Relaxed structures: Ti4CN3

The amount of O in Ti4CN3 was varied, by putting it in place of one N atom (site 2 of 2) in cells of 32 and 16 atoms. In each cell the atoms and the lattice relaxed.

Ti4CN3 (Pmmm), relaxed in PBEsol (Quantum ESPRESSO):
{"group": "Pmmm", "cell": {"a": 2.989, "b": 4.218, "c": 5.987}, "sites": [["C", "1e", 0, 0.5, 0], ["N", "1g", 0, 0.5, 0.5], ["N", "2s", 0.5, 0, 0.2522], ["Ti", "1a", 0, 0, 0], ["Ti", "1c", 0, 0, 0.5], ["Ti", "2t", 0.5, 0.5, 0.2475]]}

O substituting for N (site 2 of 2) in Ti4CN3 (Pmmm), 8.33% O, relaxed in PBEsol (Quantum ESPRESSO):
{"group": "Fmmm", "cell": {"a": 8.449, "b": 11.963, "c": 11.981}, "sites": [["C", "8c", 0, 0.25, 0.25], ["C", "8i", 0, 0, 0.2506], ["N", "4a", 0, 0, 0], ["N", "8h", 0, 0.2486, 0.5], ["N", "32p", 0.2488, 0.1245, 0.3766], ["O", "4b", 0, 0, 0.5], ["Ti", "8d", 0.25, 0, 0.25], ["Ti", "8e", 0.25, 0.25, 0], ["Ti", "8f", 0.25, 0.25, 0.25], ["Ti", "8g", 0.2384, 0, 0], ["Ti", "16m", 0, 0.125, 0.1258], ["Ti", "16m", 0, 0.1281, 0.3702]]}

O substituting for N (site 2 of 2) in Ti4CN3 (Pmmm), 16.7% O, relaxed in PBEsol (Quantum ESPRESSO):
{"group": "Fmmm", "cell": {"a": 5.976, "b": 8.463, "c": 12.009}, "sites": [["C", "8i", 0, 0, 0.2502], ["N", "4a", 0, 0, 0], ["N", "16j", 0.25, 0.25, 0.1231], ["O", "4b", 0, 0, 0.5], ["Ti", "8c", 0, 0.25, 0.25], ["Ti", "8h", 0, 0.2357, 0], ["Ti", "16n", 0.2458, 0, 0.1295]]}
